Crystal record: RuNiPtAl2 (I4mm)

RuNiPtAl2 was derived from RuNiAgAl2 (I4mm; itself made from Ru2Al3 by substitution) by replacing Ag by Pt.

VASP relaxed the cell in PBE, with PBE PAW potentials (Al, Ni, Ru_pv, Pt), a 500 eV cutoff, Gaussian smearing of 0.1 eV. A copy was also relaxed with the machine-learned potential MACE-MPA-0.

Computing times, on virtual CPUs of a shared server
Method | k-points | One run
PBE (VASP) | 11×11×11 | 98 s on 1 CPU
r2SCAN (VASP) | 11×11×11 | 8.5 min on 1 CPU
MACE-MPA-0 | n/a | under 1 s on 1 CPU
One run is the wall time to compute the 5-atom cell from scratch, at fixed geometry with those k-points, plus any analysis of its bands, orbitals and charges, which differs between methods.

A machine-learned potential finds that this structure, once disturbed, distorts and gains at least 84 meV per atom. The density of states is a broadened average over interpolated bands, and can be 20% or more from the value at the Fermi level itself. The properties listed below are for a state with no moment on Ni.

data_RuNiPtAl2
_symmetry_space_group_name_H-M 'I4mm'
_symmetry_Int_Tables_number 107
_cell_length_a 3.12
_cell_length_b 3.12
_cell_length_c 14.212
_cell_angle_alpha 90
_cell_angle_beta 90
_cell_angle_gamma 90
loop_
_atom_site_label
_atom_site_fract_x
_atom_site_fract_y
_atom_site_fract_z
Al1 0 0 0.1981
Al2 0 0 0.8118
Ni1 0 0 0.3844
Ru1 0 0 0.6128
Pt1 0 0 0.9929

At 0 K, MACE-MPA-0 finds it unstable against strain.

Property | PBE | MACE-MPA-0
Formation energy (eV/atom) | −0.325 | −0.369
Volume per atom (Å³) | 13.83 | 13.70
Density of states at E_F (states/eV per atom) | 1.15 | n/a

It has no band gap in PBE, and the states at the Fermi level are mainly Ru d and Pt d.